Relaxed structures: CdZnO2

In CdZnO2, one O atom in 14 (next to 3 Cd and 1 Zn) was replaced by F or Cl. All runs used one cell of 28 atoms, in which the atoms and the lattice relaxed.

CdZnO2 (R3m), relaxed in WC (SIESTA):
{"group": "R3m", "cell": {"a": 3.37, "c": 16.988}, "sites": [["Cd", "3a", 0, 0, 0.5033], ["O", "3a", 0, 0, 0.1144], ["O", "3a", 0, 0, 0.6322], ["Zn", "3a", 0, 0, 0.0001]]}

F substituting for O (next to 3 Cd and 1 Zn) in CdZnO2 (R3m), 1 in 14, relaxed in r2SCAN (VASP):
{"group": "R3", "cell": {"a": 8.923, "c": 17.237}, "sites": [["Cd", "3a", 0, 0, 0.4975], ["Cd", "9b", 0.0501, 0.2388, 0.1643], ["Cd", "9b", 0.1347, 0.7152, 0.4919], ["F", "3a", 0, 0, 0.8908], ["O", "3a", 0, 0, 0.3683], ["O", "9b", 0.0481, 0.2378, 0.0349], ["O", "9b", 0.0516, 0.2425, 0.5524], ["O", "9b", 0.1424, 0.7185, 0.8865], ["O", "9b", 0.1448, 0.7151, 0.3661], ["Zn", "3a", 0, 0, 0.0115], ["Zn", "9b", 0.0492, 0.24, 0.6652], ["Zn", "9b", 0.144, 0.7143, 0.9994]]}

F substituting for O (next to 3 Cd and 1 Zn) in CdZnO2 (R3m), 1 in 14, relaxed in PBE (VASP):
{"group": "R3", "cell": {"a": 9.072, "c": 17.387}, "sites": [["Cd", "3a", 0, 0, 0.5023], ["Cd", "9b", 0.0497, 0.7993, 0.1743], ["Cd", "9b", 0.1438, 0.4281, 0.502], ["F", "3a", 0, 0, 0.1111], ["O", "3a", 0, 0, 0.6319], ["O", "9b", 0.0484, 0.8113, 0.3002], ["O", "9b", 0.0508, 0.809, 0.7809], ["O", "9b", 0.1424, 0.4253, 0.1147], ["O", "9b", 0.1437, 0.4292, 0.6318], ["Zn", "3a", 0, 0, 0.9878], ["Zn", "9b", 0.0479, 0.8107, 0.6674], ["Zn", "9b", 0.1429, 0.427, 0.0011]]}

F substituting for O (next to 3 Cd and 1 Zn) in CdZnO2 (R3m), 1 in 14, relaxed in WC (SIESTA):
{"group": "R3", "cell": {"a": 8.907, "c": 17.163}, "sites": [["Cd", "3a", 0, 0, 0.5026], ["Cd", "9b", 0.0489, 0.8017, 0.1748], ["Cd", "9b", 0.1449, 0.4276, 0.5024], ["F", "3a", 0, 0, 0.1094], ["O", "3a", 0, 0, 0.6317], ["O", "9b", 0.0484, 0.8115, 0.3006], ["O", "9b", 0.0523, 0.8092, 0.7806], ["O", "9b", 0.1425, 0.4244, 0.1146], ["O", "9b", 0.1432, 0.4284, 0.6316], ["Zn", "3a", 0, 0, 0.9876], ["Zn", "9b", 0.0476, 0.8104, 0.6671], ["Zn", "9b", 0.1426, 0.427, 0.0011]]}

Cl substituting for O (next to 3 Cd and 1 Zn) in CdZnO2 (R3m), 1 in 14, relaxed in r2SCAN (VASP):
{"group": "R3", "cell": {"a": 8.995, "c": 17.439}, "sites": [["Cd", "3a", 0, 0, 0.4972], ["Cd", "9b", 0.0416, 0.2386, 0.1668], ["Cd", "9b", 0.1099, 0.7213, 0.4859], ["Cl", "3a", 0, 0, 0.886], ["O", "3a", 0, 0, 0.3684], ["O", "9b", 0.0476, 0.24, 0.038], ["O", "9b", 0.0498, 0.2384, 0.5535], ["O", "9b", 0.1407, 0.7108, 0.8869], ["O", "9b", 0.1431, 0.7157, 0.3637], ["Zn", "3a", 0, 0, 0.0235], ["Zn", "9b", 0.05, 0.2399, 0.6653], ["Zn", "9b", 0.1463, 0.7164, 0.9983]]}

Cl substituting for O (next to 3 Cd and 1 Zn) in CdZnO2 (R3m), 1 in 14, relaxed in PBE (VASP):
{"group": "R3", "cell": {"a": 9.144, "c": 17.578}, "sites": [["Cd", "3a", 0, 0, 0.4972], ["Cd", "9b", 0.0419, 0.2385, 0.1671], ["Cd", "9b", 0.1103, 0.7216, 0.4867], ["Cl", "3a", 0, 0, 0.885], ["O", "3a", 0, 0, 0.3681], ["O", "9b", 0.047, 0.2394, 0.038], ["O", "9b", 0.0487, 0.2376, 0.5528], ["O", "9b", 0.1412, 0.711, 0.8861], ["O", "9b", 0.1427, 0.7155, 0.3641], ["Zn", "3a", 0, 0, 0.0233], ["Zn", "9b", 0.0498, 0.2393, 0.6654], ["Zn", "9b", 0.1463, 0.7171, 0.9984]]}

Cl substituting for O (next to 3 Cd and 1 Zn) in CdZnO2 (R3m), 1 in 14, relaxed in WC (SIESTA):
{"group": "R3", "cell": {"a": 8.973, "c": 17.367}, "sites": [["Cd", "3a", 0, 0, 0.5031], ["Cd", "9b", 0.0546, 0.7775, 0.1809], ["Cd", "9b", 0.1363, 0.4278, 0.4998], ["Cl", "3a", 0, 0, 0.1136], ["O", "3a", 0, 0, 0.6317], ["O", "9b", 0.0443, 0.8073, 0.7803], ["O", "9b", 0.0494, 0.8097, 0.3032], ["O", "9b", 0.1403, 0.4262, 0.6284], ["O", "9b", 0.1449, 0.4284, 0.1136], ["Zn", "3a", 0, 0, 0.9753], ["Zn", "9b", 0.0506, 0.8132, 0.6681], ["Zn", "9b", 0.144, 0.4266, 0.0012]]}
